Relaxed structures: Ge2Ga2S5

In Ge2Ga2S5, every Ga atom was replaced by Al, Sc or Sb. Each began in the structure of Ge2Ga2S5, and the atoms and the lattice relaxed within its symmetry.

Ge2Sc2S5 (P-3m1), held on the lattice of Ge2Ga2S5, relaxed in rev-vdW-DF2 (VASP):
{"group": "P-3m1", "cell": {"a": 3.659, "c": 14.998}, "sites": [["Ge", "2d", "1/3", "2/3", 0.8944], ["S", "1a", 0, 0, 0], ["S", "2d", "1/3", "2/3", 0.2132], ["S", "2d", "1/3", "2/3", 0.5913], ["Sc", "2c", 0, 0, 0.3257]]}
